Relaxed structures from a DFT study of B on Ge's site in Ge (Fd-3m)

They can include metastable forms, forms that only their symmetry keeps from distorting, and reference structures, such as a clean host or a free molecule. Many lattices were held, and may come from another functional.

A supercell with the defect (1 B and 63 Ge atoms, charge -1), relaxed in r2SCAN:
64
Lattice="0 0 11.3609 0 -11.3609 0 11.3609 0 0" pbc="T T T"
B 0.71 -10.652 0.709
Ge 6.391 -10.65 0.71
Ge 3.495 -7.866 0.697
Ge 9.286 -7.865 0.724
Ge 0.71 -4.969 0.71
Ge 6.39 -4.971 0.71
Ge 3.497 -2.076 0.724
Ge 9.284 -2.076 0.696
Ge 10.822 -9.401 1.96
Ge 1.962 -0.539 1.96
Ge 4.96 -9.23 2.131
Ge 2.13 -6.401 2.13
Ge 7.835 -6.413 2.123
Ge 4.948 -3.527 2.123
Ge 10.652 -3.538 2.13
Ge 7.822 -0.709 2.13
Ge 3.496 -10.664 3.496
Ge 9.287 -10.637 3.496
Ge 0.697 -7.865 3.495
Ge 6.394 -7.814 3.546
Ge 3.546 -4.968 3.546
Ge 9.236 -4.972 3.546
Ge 0.726 -2.075 3.496
Ge 6.388 -2.125 3.545
Ge 7.834 -9.238 4.947
Ge 10.658 -6.415 4.946
Ge 2.122 -3.528 4.947
Ge 4.946 -0.703 4.946
Ge 2.131 -9.23 4.96
Ge 4.97 -6.391 4.969
Ge 7.812 -3.548 4.969
Ge 10.652 -0.709 4.96
Ge 6.39 -10.652 6.39
Ge 0.71 -10.65 6.391
Ge 3.546 -7.814 6.393
Ge 9.235 -7.815 6.389
Ge 0.709 -4.971 6.39
Ge 6.391 -4.969 6.39
Ge 3.545 -2.126 6.388
Ge 9.235 -2.126 6.392
Ge 4.946 -9.239 7.833
Ge 10.651 -9.23 7.822
Ge 2.122 -6.414 7.834
Ge 7.811 -6.391 7.812
Ge 4.969 -3.549 7.811
Ge 10.657 -3.528 7.834
Ge 2.129 -0.71 7.822
Ge 7.834 -0.704 7.834
Ge 6.387 -7.815 9.235
Ge 3.545 -4.972 9.234
Ge 9.234 -4.969 9.235
Ge 6.393 -2.126 9.235
Ge 9.284 -10.664 9.285
Ge 3.495 -10.637 9.285
Ge 0.724 -7.865 9.286
Ge 0.694 -2.076 9.285
Ge 7.822 -9.23 10.651
Ge 4.945 -6.414 10.658
Ge 10.652 -6.401 10.651
Ge 2.13 -3.538 10.65
Ge 7.834 -3.527 10.658
Ge 4.96 -0.709 10.651
Ge 1.96 -9.402 10.821
Ge 10.819 -0.541 10.82

A supercell with the defect (1 B and 215 Ge atoms, charge -1), relaxed in r2SCAN:
216
Lattice="0 0 17.0413 0 -17.0413 0 17.0413 0 0" pbc="T T T"
B 0.716 -16.337 0.705
Ge 6.376 -16.332 0.709
Ge 12.087 -16.332 0.709
Ge 3.489 -13.554 0.696
Ge 14.977 -13.556 0.722
Ge 9.232 -13.496 0.709
Ge 0.711 -10.667 0.709
Ge 6.37 -10.672 0.707
Ge 12.093 -10.673 0.71
Ge 3.547 -7.811 0.71
Ge 9.232 -7.811 0.71
Ge 14.916 -7.812 0.709
Ge 0.71 -4.956 0.71
Ge 6.37 -4.951 0.712
Ge 12.093 -4.95 0.707
Ge 3.489 -2.069 0.728
Ge 9.231 -2.127 0.71
Ge 14.975 -2.069 0.696
Ge 16.51 -15.089 1.952
Ge 1.954 -0.533 1.959
Ge 4.952 -14.909 2.132
Ge 10.657 -14.914 2.127
Ge 2.131 -12.087 2.132
Ge 7.806 -12.075 2.129
Ge 13.529 -12.109 2.119
Ge 4.966 -9.233 2.13
Ge 10.66 -9.24 2.126
Ge 16.335 -9.236 2.127
Ge 2.126 -6.384 2.128
Ge 7.801 -6.38 2.128
Ge 13.495 -6.386 2.129
Ge 4.933 -3.513 2.123
Ge 10.653 -3.545 2.13
Ge 16.329 -3.532 2.133
Ge 7.803 -0.705 2.128
Ge 13.509 -0.71 2.132
Ge 3.489 -16.345 3.487
Ge 9.232 -16.332 3.545
Ge 14.977 -16.319 3.486
Ge 0.699 -13.556 3.485
Ge 6.385 -13.497 3.545
Ge 12.084 -13.498 3.543
Ge 3.546 -10.657 3.545
Ge 9.233 -10.655 3.545
Ge 14.918 -10.664 3.543
Ge 0.711 -7.811 3.546
Ge 6.389 -7.81 3.547
Ge 12.075 -7.813 3.546
Ge 3.546 -4.961 3.546
Ge 9.231 -4.968 3.547
Ge 14.916 -4.965 3.545
Ge 0.725 -2.069 3.487
Ge 6.38 -2.126 3.545
Ge 12.078 -2.126 3.545
Ge 13.529 -14.923 4.932
Ge 16.343 -12.109 4.932
Ge 2.12 -3.512 4.935
Ge 4.931 -0.7 4.934
Ge 2.131 -14.909 4.954
Ge 7.806 -14.912 4.967
Ge 4.968 -12.072 4.969
Ge 10.656 -12.077 4.965
Ge 2.129 -9.234 4.967
Ge 7.811 -9.231 4.968
Ge 13.497 -9.236 4.965
Ge 4.965 -6.385 4.966
Ge 10.651 -6.39 4.968
Ge 16.332 -6.387 4.967
Ge 7.805 -3.544 4.966
Ge 13.492 -3.548 4.969
Ge 10.654 -0.709 4.966
Ge 16.33 -0.711 4.954
Ge 0.711 -16.332 6.375
Ge 6.37 -16.334 6.369
Ge 12.093 -16.331 6.368
Ge 3.547 -13.496 6.384
Ge 9.233 -13.496 6.386
Ge 14.918 -13.498 6.377
Ge 0.709 -10.673 6.368
Ge 6.39 -10.653 6.388
Ge 12.075 -10.655 6.386
Ge 3.548 -7.811 6.387
Ge 9.232 -7.812 6.388
Ge 14.915 -7.813 6.386
Ge 0.713 -4.951 6.369
Ge 6.389 -4.969 6.388
Ge 12.073 -4.97 6.388
Ge 3.546 -2.126 6.379
Ge 9.231 -2.127 6.387
Ge 14.917 -2.127 6.384
Ge 4.966 -14.911 7.808
Ge 10.66 -14.915 7.801
Ge 16.335 -14.914 7.805
Ge 2.129 -12.074 7.808
Ge 7.811 -12.073 7.81
Ge 13.497 -12.076 7.805
Ge 4.968 -9.23 7.811
Ge 10.652 -9.232 7.809
Ge 16.335 -9.24 7.802
Ge 2.127 -6.38 7.803
Ge 7.809 -6.389 7.81
Ge 13.493 -6.39 7.811
Ge 4.964 -3.544 7.807
Ge 10.65 -3.547 7.811
Ge 16.332 -3.546 7.808
Ge 2.126 -0.705 7.806
Ge 7.8 -0.706 7.802
Ge 13.495 -0.709 7.808
Ge 3.547 -16.331 9.231
Ge 9.232 -16.332 9.23
Ge 14.916 -16.332 9.23
Ge 0.711 -13.496 9.23
Ge 6.389 -13.494 9.231
Ge 12.075 -13.495 9.228
Ge 3.548 -10.654 9.231
Ge 9.232 -10.653 9.23
Ge 14.915 -10.655 9.228
Ge 0.711 -7.811 9.23
Ge 6.39 -7.811 9.23
Ge 12.073 -7.811 9.23
Ge 3.547 -4.967 9.23
Ge 9.231 -4.969 9.23
Ge 14.915 -4.968 9.231
Ge 0.71 -2.127 9.23
Ge 6.387 -2.127 9.23
Ge 12.074 -2.128 9.231
Ge 2.126 -14.914 10.658
Ge 7.801 -14.914 10.661
Ge 13.495 -14.912 10.655
Ge 4.965 -12.075 10.656
Ge 10.651 -12.073 10.651
Ge 16.332 -12.075 10.655
Ge 2.127 -9.239 10.661
Ge 7.809 -9.231 10.652
Ge 13.493 -9.231 10.651
Ge 4.967 -6.389 10.652
Ge 10.651 -6.389 10.653
Ge 16.334 -6.38 10.661
Ge 2.128 -3.544 10.657
Ge 7.809 -3.547 10.652
Ge 13.495 -3.545 10.656
Ge 4.965 -0.708 10.656
Ge 10.66 -0.706 10.661
Ge 16.334 -0.705 10.658
Ge 0.71 -16.332 12.086
Ge 6.37 -16.329 12.091
Ge 12.093 -16.334 12.092
Ge 3.546 -13.496 12.081
Ge 9.231 -13.494 12.073
Ge 14.916 -13.496 12.076
Ge 0.713 -10.672 12.09
Ge 6.389 -10.653 12.072
Ge 12.073 -10.653 12.071
Ge 3.547 -7.811 12.074
Ge 9.231 -7.811 12.072
Ge 14.915 -7.81 12.073
Ge 6.389 -4.968 12.073
Ge 12.074 -4.969 12.072
Ge 0.707 -4.95 12.092
Ge 3.544 -2.124 12.078
Ge 9.232 -2.127 12.074
Ge 14.916 -2.126 12.08
Ge 4.933 -14.918 13.529
Ge 10.654 -14.911 13.496
Ge 16.329 -14.909 13.51
Ge 2.12 -12.107 13.529
Ge 7.805 -12.075 13.497
Ge 13.492 -12.072 13.493
Ge 4.965 -9.234 13.497
Ge 10.65 -9.23 13.494
Ge 16.332 -9.233 13.495
Ge 2.128 -6.385 13.497
Ge 7.809 -6.389 13.495
Ge 13.495 -6.385 13.497
Ge 4.966 -3.547 13.495
Ge 10.655 -3.544 13.497
Ge 16.337 -3.512 13.529
Ge 2.129 -0.708 13.513
Ge 7.805 -0.708 13.497
Ge 13.528 -0.7 13.53
Ge 9.231 -16.331 14.915
Ge 6.38 -13.496 14.915
Ge 12.078 -13.497 14.915
Ge 3.546 -10.662 14.915
Ge 9.231 -10.654 14.914
Ge 14.917 -10.658 14.914
Ge 0.71 -7.811 14.914
Ge 6.388 -7.811 14.914
Ge 12.074 -7.81 14.914
Ge 3.544 -4.963 14.917
Ge 9.232 -4.967 14.914
Ge 14.916 -4.961 14.916
Ge 6.383 -2.125 14.917
Ge 12.082 -2.126 14.915
Ge 3.489 -16.314 14.973
Ge 14.975 -16.345 14.973
Ge 0.725 -13.554 14.973
Ge 0.693 -2.069 14.973
Ge 7.803 -14.914 16.336
Ge 13.509 -14.909 16.331
Ge 4.931 -12.107 16.341
Ge 10.654 -12.075 16.332
Ge 16.33 -12.087 16.331
Ge 2.126 -9.235 16.336
Ge 7.8 -9.239 16.335
Ge 13.495 -9.233 16.332
Ge 4.965 -6.385 16.333
Ge 10.66 -6.38 16.336
Ge 16.334 -6.384 16.336
Ge 2.129 -3.529 16.333
Ge 7.805 -3.544 16.333
Ge 13.527 -3.512 16.341
Ge 4.949 -0.709 16.332
Ge 10.656 -0.705 16.336
Ge 1.954 -15.083 16.508
Ge 16.503 -0.534 16.508

A supercell with the defect (1 B and 63 Ge atoms, charge -1), relaxed in HSE06 with r2SCAN's correction to the forces for the k-mesh:
64
Lattice="0 0 11.3504 0 -11.3504 0 11.3504 0 0" pbc="T T T"
B 0.71 -10.641 0.708
Ge 6.386 -10.642 0.709
Ge 3.493 -7.859 0.695
Ge 9.279 -7.859 0.724
Ge 0.71 -4.966 0.709
Ge 6.386 -4.967 0.708
Ge 3.493 -2.073 0.723
Ge 9.278 -2.073 0.694
Ge 10.812 -9.392 1.958
Ge 1.957 -0.536 1.957
Ge 4.954 -9.221 2.129
Ge 2.127 -6.394 2.129
Ge 7.826 -6.407 2.122
Ge 4.942 -3.522 2.121
Ge 10.641 -3.534 2.129
Ge 7.815 -0.708 2.129
Ge 3.493 -10.655 3.491
Ge 9.279 -10.627 3.491
Ge 0.696 -7.859 3.491
Ge 6.388 -7.808 3.542
Ge 3.544 -4.964 3.542
Ge 9.228 -4.968 3.542
Ge 0.725 -2.073 3.49
Ge 6.384 -2.125 3.541
Ge 7.827 -9.229 4.944
Ge 10.648 -6.407 4.943
Ge 2.12 -3.522 4.943
Ge 4.941 -0.701 4.942
Ge 2.127 -9.221 4.956
Ge 4.963 -6.385 4.966
Ge 7.803 -3.545 4.965
Ge 10.641 -0.708 4.956
Ge 0.71 -10.642 6.384
Ge 6.386 -10.642 6.384
Ge 3.543 -7.809 6.387
Ge 9.228 -7.808 6.382
Ge 0.71 -4.966 6.384
Ge 6.385 -4.967 6.384
Ge 3.544 -2.125 6.381
Ge 9.227 -2.125 6.386
Ge 4.942 -9.229 7.828
Ge 10.641 -9.221 7.816
Ge 2.12 -6.407 7.828
Ge 7.804 -6.385 7.805
Ge 4.964 -3.545 7.805
Ge 10.648 -3.523 7.828
Ge 2.128 -0.709 7.816
Ge 7.827 -0.701 7.828
Ge 6.383 -7.809 9.226
Ge 3.544 -4.969 9.226
Ge 9.227 -4.965 9.226
Ge 6.388 -2.125 9.225
Ge 9.278 -10.656 9.277
Ge 3.493 -10.628 9.277
Ge 0.725 -7.859 9.277
Ge 0.696 -2.074 9.276
Ge 7.814 -9.221 10.643
Ge 4.941 -6.408 10.65
Ge 10.64 -6.395 10.642
Ge 2.127 -3.535 10.642
Ge 7.827 -3.523 10.649
Ge 4.955 -0.709 10.642
Ge 1.957 -9.392 10.813
Ge 10.811 -0.537 10.812

A supercell with the defect (1 B and 63 Ge atoms, charge -1), relaxed in PBEsol with r2SCAN's correction to the forces for the k-mesh:
64
Lattice="0 0 11.4023 0 -11.4023 0 11.4023 0 0" pbc="T T T"
B 0.716 -10.693 0.709
Ge 6.415 -10.69 0.712
Ge 3.505 -7.899 0.697
Ge 9.326 -7.899 0.728
Ge 0.714 -4.988 0.712
Ge 6.415 -4.99 0.712
Ge 3.506 -2.08 0.729
Ge 9.324 -2.08 0.696
Ge 10.87 -9.444 1.958
Ge 1.958 -0.532 1.96
Ge 4.976 -9.263 2.139
Ge 2.137 -6.424 2.139
Ge 7.864 -6.438 2.13
Ge 4.963 -3.537 2.131
Ge 10.689 -3.549 2.139
Ge 7.851 -0.711 2.139
Ge 3.505 -10.706 3.503
Ge 9.325 -10.674 3.503
Ge 0.699 -7.9 3.503
Ge 0.73 -2.079 3.503
Ge 6.418 -7.844 3.558
Ge 3.56 -4.986 3.559
Ge 9.27 -4.991 3.558
Ge 6.413 -2.134 3.558
Ge 2.137 -9.263 4.978
Ge 7.864 -9.272 4.965
Ge 4.987 -6.414 4.989
Ge 10.698 -6.439 4.964
Ge 7.839 -3.561 4.988
Ge 2.129 -3.536 4.964
Ge 4.962 -0.703 4.964
Ge 10.69 -0.711 4.978
Ge 0.714 -10.69 6.414
Ge 6.415 -10.691 6.413
Ge 3.56 -7.843 6.416
Ge 9.27 -7.844 6.411
Ge 0.713 -4.989 6.413
Ge 6.415 -4.989 6.413
Ge 3.56 -2.134 6.411
Ge 9.269 -2.134 6.414
Ge 7.839 -6.414 7.841
Ge 4.987 -3.562 7.84
Ge 4.963 -9.271 7.865
Ge 10.689 -9.264 7.853
Ge 2.128 -6.438 7.866
Ge 10.696 -3.538 7.864
Ge 2.137 -0.711 7.853
Ge 7.863 -0.704 7.865
Ge 3.506 -10.673 9.323
Ge 9.324 -10.707 9.322
Ge 0.729 -7.899 9.324
Ge 6.412 -7.844 9.269
Ge 3.559 -4.992 9.268
Ge 9.269 -4.988 9.268
Ge 0.695 -2.081 9.321
Ge 6.417 -2.135 9.268
Ge 7.851 -9.263 10.691
Ge 4.962 -6.439 10.699
Ge 10.689 -6.424 10.692
Ge 2.137 -3.549 10.691
Ge 7.863 -3.537 10.699
Ge 4.976 -0.711 10.691
Ge 1.958 -9.442 10.87
Ge 10.867 -0.533 10.869
